Orthorhombic Mo8N5 from first principles

Mo8N5 was modelled from Nb8N5 (Cmmm) by replacing Nb by Mo.

Method
PBE: plane-wave DFT (Quantum ESPRESSO), gave the structure
PET-OMat-S: machine-learned potential, relaxed for itself

Computing times, on virtual CPUs of a shared server
Method | k-points | One run
PBE (Quantum ESPRESSO) | 7×7×5 | 2.7 min on 8 CPUs
r2SCAN (VASP) | 7×7×5 | not given
PET-OMat-S | n/a | under 1 s on 1 CPU
One run is the wall time to compute the 13-atom cell from scratch, at fixed geometry with those k-points, plus any analysis of its bands, orbitals and charges, which differs between methods.

A machine-learned potential finds that this structure, once disturbed, distorts and gains at least 13 meV per atom. The density of states is a broadened average over interpolated bands, and can be 20% or more from the value at the Fermi level itself.

Properties
Formation energy (eV/atom): PBE gives −0.298, PET-OMat-S gives −0.332
Volume per atom (Å³): PBE gives 11.62, PET-OMat-S gives 11.64
Density of states within 0.4 eV of E_F (states/eV per atom): PBE gives 0.49

It has no band gap in PBE, and the states at the Fermi level are mainly Mo d.

Stability
At 0 K, PET-OMat-S finds it unstable, with imaginary vibration at the zone centre (down to 171i cm⁻¹).

Structure
The crystal is orthorhombic (Cmmm). Its primitive cell in fractional coordinates:
a, b, c = 5.18, 5.18, 5.975 Å; α, β, γ = 90°, 90°, 109.52°
N 0.5 0.5 0
N 0.5 0 0.7468
N 0 0.5 0.2532
N 0 0.5 0.7468
N 0.5 0 0.2532
Mo 0.2304 0.2304 0.7485
Mo 0.7696 0.7696 0.2515
Mo 0.7696 0.7696 0.7485
Mo 0.2304 0.2304 0.2515
Mo 0.7724 0.2276 0.5
Mo 0.2323 0.7677 0
Mo 0.7677 0.2323 0
Mo 0.2276 0.7724 0.5